Relaxed structures: SnGe2Si2

The amount of Ga in SnGe2Si2 was varied, by putting it in place of one Ge atom (next to 4 Ge) in cells of 30 and 10 atoms. In each cell the atoms and the lattice relaxed.

SnGe2Si2 (R3m), relaxed in PBE (VASP):
{"group": "R3m", "cell": {"a": 4.113, "c": 50.487}, "sites": [["Ge", "3a", 0, 0, 0.4456], ["Ge", "3a", 0, 0, 0.6549], ["Ge", "3a", 0, 0, 0.7951], ["Ge", "3a", 0, 0, 0.8442], ["Si", "3a", 0, 0, 0.0032], ["Si", "3a", 0, 0, 0.0501], ["Si", "3a", 0, 0, 0.3974], ["Si", "3a", 0, 0, 0.6068], ["Sn", "3a", 0, 0, 0.198], ["Sn", "3a", 0, 0, 0.2546]]}

SnGe2Si2 (R3m), relaxed in PBE+D3(BJ) (CP2K):
{"group": "R3m", "cell": {"a": 4.088, "c": 50.123}, "sites": [["Ge", "3a", 0, 0, 0.4457], ["Ge", "3a", 0, 0, 0.6549], ["Ge", "3a", 0, 0, 0.7951], ["Ge", "3a", 0, 0, 0.8442], ["Si", "3a", 0, 0, 0.0032], ["Si", "3a", 0, 0, 0.0501], ["Si", "3a", 0, 0, 0.3974], ["Si", "3a", 0, 0, 0.6068], ["Sn", "3a", 0, 0, 0.1981], ["Sn", "3a", 0, 0, 0.2545]]}

Ga substituting for Ge (next to 4 Ge) in SnGe2Si2 (R3m), 8.33% Ga, relaxed in PBE (VASP):
30
Lattice="-0.0009 7.0945 0 6.1427 3.5465 -0.0001 -2.0473 -1.182 -16.932" pbc="T T T"
Si -0.004 2.367 -16.753
Si 4.094 9.455 -16.753
Si 2.051 5.914 -16.749
Si -0.005 2.368 -14.384
Si 2.052 5.915 -14.382
Si 4.094 9.453 -14.384
Si 2.036 1.189 -13.664
Si 0.011 4.737 -13.665
Si 4.095 4.716 -13.665
Ge -0.014 4.722 -11.23
Ge 4.095 4.744 -11.23
Ge 2.06 8.27 -11.23
Ge 0 0 -10.452
Ge 2.047 3.547 -10.453
Ga 4.094 7.094 -10.439
Ge 0.001 0 -7.966
Ge 2.048 3.548 -7.966
Ge 4.097 7.095 -7.981
Sn -0.012 2.371 -6.848
Sn 2.061 5.92 -6.848
Sn 4.094 9.445 -6.848
Sn 0.006 2.36 -3.995
Sn 4.094 2.372 -3.995
Sn 2.042 5.909 -3.995
Si -0.005 4.727 -3.018
Si 4.094 4.734 -3.01
Si 2.05 8.274 -3.01
Ge -0.002 4.729 -0.596
Ge 4.095 4.731 -0.586
Ge 2.048 8.276 -0.586

Ga substituting for Ge (next to 4 Ge) in SnGe2Si2 (R3m), 8.33% Ga, relaxed in PBE+D3(BJ) (CP2K):
30
Lattice="-0.0006 7.0495 -0.0003 6.1041 3.5242 -0.0007 -2.0332 -1.1739 -16.8138" pbc="T T T"
Si -0.004 2.351 -16.639
Si 2.037 5.876 -16.636
Si 4.068 9.395 -16.64
Si -0.005 2.353 -14.287
Si 2.04 5.878 -14.286
Si 4.069 9.394 -14.288
Si 2.024 1.182 -13.57
Si 0.013 4.707 -13.572
Si 4.07 4.686 -13.57
Ge -0.009 4.695 -11.15
Ge 4.075 4.723 -11.148
Ge 2.057 8.217 -11.148
Ge 0.005 0.004 -10.384
Ge 2.04 3.527 -10.384
Ga 4.08 7.056 -10.369
Ge 2.034 3.525 -7.913
Ge 0 7.049 -7.913
Ge 4.07 7.05 -7.93
Sn -0.013 2.356 -6.795
Sn 2.048 5.882 -6.796
Sn 4.067 9.384 -6.795
Sn 0.003 2.343 -3.966
Sn 4.065 2.356 -3.966
Sn 2.027 5.87 -3.966
Si -0.007 4.696 -2.997
Si 4.066 4.702 -2.989
Si 2.035 8.22 -2.989
Ge -0.004 4.698 -0.59
Ge 4.067 4.7 -0.579
Ge 2.033 8.222 -0.579

Ga substituting for Ge (next to 4 Ge) in SnGe2Si2 (R3m), 25% Ga, relaxed in PBE (VASP):
10
Lattice="2.0376 3.5293 0 -2.0376 3.5293 0 0 -2.3528 17.1233" pbc="T T T"
Si 0 0 0.183
Si 0 0 2.554
Si 0 2.353 3.282
Ge 0 2.353 5.704
Ga 0 4.706 6.568
Ge 0 4.706 9.062
Sn 0 0 10.243
Sn 0 0 13.1
Si 0 2.353 14.109
Ge 0 2.353 16.532
